Relaxed structures: BN

Hydrostatic pressure was applied to BN. The atoms and the lattice relaxed at each pressure.

BN (P63/mmc), relaxed in LDA (GPAW):
{"group": "P6_3/mmc", "cell": {"a": 2.489, "c": 6.448}, "sites": [["B", "2c", "1/3", "2/3", 0.25], ["N", "2d", "1/3", "2/3", 0.75]]}

BN (P63/mmc), at 2 GPa, relaxed in r2SCAN+rVV10 (VASP):
{"group": "P6_3/mmc", "cell": {"a": 2.498, "c": 6.214}, "sites": [["B", "2c", "1/3", "2/3", 0.25], ["N", "2d", "1/3", "2/3", 0.75]]}

BN (P63/mmc), at 2 GPa, relaxed in rev-vdW-DF2 (VASP):
{"group": "P6_3/mmc", "cell": {"a": 2.507, "c": 6.223}, "sites": [["B", "2c", "1/3", "2/3", 0.25], ["N", "2d", "1/3", "2/3", 0.75]]}

BN (P63/mmc), at 2 GPa, relaxed in LDA (GPAW):
{"group": "P6_3/mmc", "cell": {"a": 2.486, "c": 6.144}, "sites": [["B", "2c", "1/3", "2/3", 0.25], ["N", "2d", "1/3", "2/3", 0.75]]}

BN (P63/mmc), at 4 GPa, relaxed in r2SCAN+rVV10 (VASP):
{"group": "P6_3/mmc", "cell": {"a": 2.495, "c": 6.039}, "sites": [["B", "2c", "1/3", "2/3", 0.25], ["N", "2d", "1/3", "2/3", 0.75]]}

BN (P63/mmc), at 4 GPa, relaxed in rev-vdW-DF2 (VASP):
{"group": "P6_3/mmc", "cell": {"a": 2.503, "c": 6.034}, "sites": [["B", "2c", "1/3", "2/3", 0.25], ["N", "2d", "1/3", "2/3", 0.75]]}

BN (P63/mmc), at 4 GPa, relaxed in LDA (GPAW):
{"group": "P6_3/mmc", "cell": {"a": 2.482, "c": 5.948}, "sites": [["B", "2c", "1/3", "2/3", 0.25], ["N", "2d", "1/3", "2/3", 0.75]]}

BN (P63/mmc), at 8 GPa, relaxed in r2SCAN+rVV10 (VASP):
{"group": "P6_3/mmc", "cell": {"a": 2.488, "c": 5.789}, "sites": [["B", "2c", "1/3", "2/3", 0.25], ["N", "2d", "1/3", "2/3", 0.75]]}

BN (P63/mmc), at 8 GPa, relaxed in rev-vdW-DF2 (VASP):
{"group": "P6_3/mmc", "cell": {"a": 2.496, "c": 5.77}, "sites": [["B", "2c", "1/3", "2/3", 0.25], ["N", "2d", "1/3", "2/3", 0.75]]}

BN (P63/mmc), at 8 GPa, relaxed in LDA (GPAW):
{"group": "P6_3/mmc", "cell": {"a": 2.476, "c": 5.682}, "sites": [["B", "2c", "1/3", "2/3", 0.25], ["N", "2d", "1/3", "2/3", 0.75]]}
